Relaxed structures: Ag5Cu3

In Ag5Cu3, every Ag atom was replaced by Pd, Cd or Au. Each began in the structure of Ag5Cu3, and the atoms and the lattice relaxed within its symmetry.

Ag5Cu3 (I4mm), relaxed in SCAN+rVV10 (VASP):
{"group": "I4mm", "cell": {"a": 3.952, "c": 15.139}, "sites": [["Ag", "2a", 0, 0, 0.2731], ["Ag", "2a", 0, 0, 0.5031], ["Ag", "2a", 0, 0, 0.7732], ["Ag", "4b", 0, 0.5, 0.1332], ["Cu", "2a", 0, 0, 0.9979], ["Cu", "4b", 0, 0.5, 0.3924]]}

Ag5Cu3 (I4mm), relaxed in r2SCAN+D3(BJ)-ATM (our DFT code):
{"group": "I4mm", "cell": {"a": 3.971, "c": 15.202}, "sites": [["Ag", "2a", 0, 0, 0.273], ["Ag", "2a", 0, 0, 0.5026], ["Ag", "2a", 0, 0, 0.7732], ["Ag", "4b", 0, 0.5, 0.1329], ["Cu", "2a", 0, 0, 0.9991], ["Cu", "4b", 0, 0.5, 0.3924]]}

Ag5Cu3 (I4mm), relaxed in HSE03 (our DFT code):
{"group": "I4mm", "cell": {"a": 4.061, "c": 15.189}, "sites": [["Ag", "2a", 0, 0, 0.2728], ["Ag", "2a", 0, 0, 0.5026], ["Ag", "2a", 0, 0, 0.7726], ["Ag", "4b", 0, 0.5, 0.1331], ["Cu", "2a", 0, 0, 0.0004], ["Cu", "4b", 0, 0.5, 0.392]]}

Pd5Cu3 (I4mm), relaxed in r2SCAN (our DFT code):
{"group": "I4mm", "cell": {"a": 3.82, "c": 15.018}, "sites": [["Cu", "2a", 0, 0, 0.0059], ["Cu", "4b", 0, 0.5, 0.39], ["Pd", "2a", 0, 0, 0.2706], ["Pd", "2a", 0, 0, 0.5028], ["Pd", "2a", 0, 0, 0.7711], ["Pd", "4b", 0, 0.5, 0.134]]}

Pd5Cu3 (I4mm), relaxed in PBEsol (our DFT code):
{"group": "I4mm", "cell": {"a": 3.796, "c": 14.895}, "sites": [["Cu", "2a", 0, 0, 0.0063], ["Cu", "4b", 0, 0.5, 0.3898], ["Pd", "2a", 0, 0, 0.2701], ["Pd", "2a", 0, 0, 0.5037], ["Pd", "2a", 0, 0, 0.77], ["Pd", "4b", 0, 0.5, 0.1344]]}

Pd5Cu3 (I4mm), relaxed in r2SCAN+D3(BJ)-ATM (our DFT code):
{"group": "I4mm", "cell": {"a": 3.813, "c": 14.964}, "sites": [["Cu", "2a", 0, 0, 0.0058], ["Cu", "4b", 0, 0.5, 0.3901], ["Pd", "2a", 0, 0, 0.2707], ["Pd", "2a", 0, 0, 0.5028], ["Pd", "2a", 0, 0, 0.7711], ["Pd", "4b", 0, 0.5, 0.134]]}

Cd5Cu3 (I4mm), relaxed in PBEsol (our DFT code):
{"group": "I4mm", "cell": {"a": 4.421, "c": 13.643}, "sites": [["Cd", "2a", 0, 0, 0.2763], ["Cd", "2a", 0, 0, 0.4964], ["Cd", "2a", 0, 0, 0.7836], ["Cd", "4b", 0, 0.5, 0.1283], ["Cu", "2a", 0, 0, 0.9925], ["Cu", "4b", 0, 0.5, 0.3967]]}

Cd5Cu3 (I4mm), relaxed in r2SCAN+D3(BJ)-ATM (our DFT code):
{"group": "I4mm", "cell": {"a": 4.441, "c": 13.668}, "sites": [["Cd", "2a", 0, 0, 0.2763], ["Cd", "2a", 0, 0, 0.4961], ["Cd", "2a", 0, 0, 0.7839], ["Cd", "4b", 0, 0.5, 0.1281], ["Cu", "2a", 0, 0, 0.9922], ["Cu", "4b", 0, 0.5, 0.397]]}

Au5Cu3 (I4mm), relaxed in SCAN+rVV10 (VASP):
{"group": "I4mm", "cell": {"a": 3.91, "c": 15.567}, "sites": [["Au", "2a", 0, 0, 0.2755], ["Au", "2a", 0, 0, 0.499], ["Au", "2a", 0, 0, 0.7737], ["Au", "4b", 0, 0.5, 0.1316], ["Cu", "2a", 0, 0, 0.0049], ["Cu", "4b", 0, 0.5, 0.3912]]}

Au5Cu3 (I4mm), relaxed in r2SCAN+D3(BJ)-ATM (our DFT code):
{"group": "I4mm", "cell": {"a": 3.997, "c": 15.265}, "sites": [["Au", "2a", 0, 0, 0.2753], ["Au", "2a", 0, 0, 0.4991], ["Au", "2a", 0, 0, 0.7748], ["Au", "4b", 0, 0.5, 0.1318], ["Cu", "2a", 0, 0, 0.0029], ["Cu", "4b", 0, 0.5, 0.3915]]}

Au5Cu3 (I4mm), relaxed in HSE03 (our DFT code):
{"group": "I4mm", "cell": {"a": 3.998, "c": 15.636}, "sites": [["Au", "2a", 0, 0, 0.2745], ["Au", "2a", 0, 0, 0.5004], ["Au", "2a", 0, 0, 0.7721], ["Au", "4b", 0, 0.5, 0.1324], ["Cu", "2a", 0, 0, 0.0053], ["Cu", "4b", 0, 0.5, 0.3907]]}

Au5Cu3 (I4mm), relaxed in HSE06 (our DFT code):
{"group": "I4mm", "cell": {"a": 3.995, "c": 15.628}, "sites": [["Au", "2a", 0, 0, 0.2745], ["Au", "2a", 0, 0, 0.5005], ["Au", "2a", 0, 0, 0.772], ["Au", "4b", 0, 0.5, 0.1325], ["Cu", "2a", 0, 0, 0.0054], ["Cu", "4b", 0, 0.5, 0.3907]]}

Pd5Cu3 (I4mm), held on the lattice of Ag5Cu3, relaxed in r2SCAN (our DFT code):
{"group": "I4mm", "cell": {"a": 3.983, "c": 15.266}, "sites": [["Cu", "2a", 0, 0, 0.007], ["Cu", "4b", 0, 0.5, 0.3896], ["Pd", "2a", 0, 0, 0.2711], ["Pd", "2a", 0, 0, 0.5018], ["Pd", "2a", 0, 0, 0.7715], ["Pd", "4b", 0, 0.5, 0.1339]]}

Pd5Cu3 (I4mm), held on the lattice of Ag5Cu3, relaxed in PBEsol (our DFT code):
{"group": "I4mm", "cell": {"a": 3.945, "c": 15.124}, "sites": [["Cu", "2a", 0, 0, 0.0074], ["Cu", "4b", 0, 0.5, 0.3894], ["Pd", "2a", 0, 0, 0.2701], ["Pd", "2a", 0, 0, 0.5032], ["Pd", "2a", 0, 0, 0.7699], ["Pd", "4b", 0, 0.5, 0.1345]]}

Pd5Cu3 (I4mm), held on the lattice of Ag5Cu3, relaxed in r2SCAN+D3(BJ)-ATM (our DFT code):
{"group": "I4mm", "cell": {"a": 3.971, "c": 15.201}, "sites": [["Cu", "2a", 0, 0, 0.0069], ["Cu", "4b", 0, 0.5, 0.3897], ["Pd", "2a", 0, 0, 0.2712], ["Pd", "2a", 0, 0, 0.5019], ["Pd", "2a", 0, 0, 0.7714], ["Pd", "4b", 0, 0.5, 0.1339]]}
